Relaxed structures: TiTaNi2Al4

In TiTaNi2Al4, a fraction x of the Ta atoms was replaced by Nb. Every composition used one cell of 16 atoms with 2 of these sites, and the atoms and the lattice relaxed.

TiNbNi2Al4 (Pmm2), relaxed in PBEsol (GPAW):
{"group": "Pmm2", "cell": {"a": 2.868, "b": 4.371, "c": 9.086}, "sites": [["Al", "1a", 0, 0, 0.7248], ["Al", "1c", 0.5, 0, 0.4514], ["Al", "1d", 0.5, 0.5, 0.2505], ["Al", "1d", 0.5, 0.5, 0.7922], ["Nb", "1c", 0.5, 0, 0.9951], ["Ni", "1a", 0, 0, 0.2349], ["Ni", "1b", 0, 0.5, 0.0319], ["Ti", "1b", 0, 0.5, 0.5192]]}
